Crystal record: YSc2InN4 (P-42m)

YSc2InN4 was derived from YSc3N4 (P-43m; itself made from GaAl3N4 by substitution) by replacing 33.3% of the Sc by In in an ordered pattern.

How was it computed?
r2SCAN: meta-GGA DFT (our DFT code), gave the structure
HSE06: hybrid DFT (our DFT code), at the r2SCAN geometry
PBEsol: plane-wave DFT (our DFT code), relaxed for itself
PET-MAD-S 1.6: machine-learned potential, relaxed for itself

Computing times, on virtual CPUs of a shared AMD EPYC server
Method | k-points | One run
r2SCAN (our DFT code) | 5×5×5 | 22 s on 1 CPU
PBEsol (our DFT code) | 5×5×5 | 14 s on 1 CPU
rSCAN (GPAW) | 5×5×5 | not given
mTASK (VASP) | 5×5×5 | not given
DD-r2SCANH (VASP) | 3×3×3 | not given
HSE06 (our DFT code) | 3×3×3 | 28 s on 1 CPU
PET-MAD-S 1.6 | n/a | under 1 s on 1 CPU
One run is the wall time to compute the 8-atom cell from scratch, at fixed geometry with those k-points, plus any analysis of its bands, orbitals and charges, which differs between methods. One run of DD-r2SCANH (VASP) leaves out the run for its permittivity.

Where are the atoms?
The crystal is tetragonal (P-42m). Its primitive cell in POSCAR format:
YSc2InN4
1.0
4.9773 0 0
0 4.9773 0
0 0 5.0434
N In Sc Y
4 1 2 1
Direct
0.7459 0.7459 0.2678
0.7459 0.2541 0.7322
0.2541 0.7459 0.7322
0.2541 0.2541 0.2678
0.5 0.5 0
0.5 0 0.5
0 0.5 0.5
0 0 0

Y has 4 N at 2.24 Å; Sc has 4 N at 2.11 Å; In has 4 N at 2.20 Å.

What is known of its stability?
At 0 K, r2SCAN finds no imaginary vibration at the zone centre.

What does the calculation predict?
Band gap (eV): r2SCAN gives 2.06, HSE06 gives 2.82, PBEsol gives 1.62
Formation energy (eV/atom): r2SCAN gives −1.350, PBEsol gives −1.210, PET-MAD-S 1.6 gives −1.377
Volume per atom (Å³): r2SCAN gives 15.62, PBEsol gives 15.35, PET-MAD-S 1.6 gives 15.73
Mean static permittivity: r2SCAN gives 11.9, PBEsol gives 12.5
Bulk modulus (GPa): PBEsol gives 136, PET-MAD-S 1.6 gives 129
Harmonic-mean electron mass (m_e): r2SCAN gives 0.310, PBEsol gives 0.302
Harmonic-mean hole mass (m_e): r2SCAN gives 2.78, PBEsol gives 2.61

In r2SCAN the gap is direct; the valence edge is mainly N p.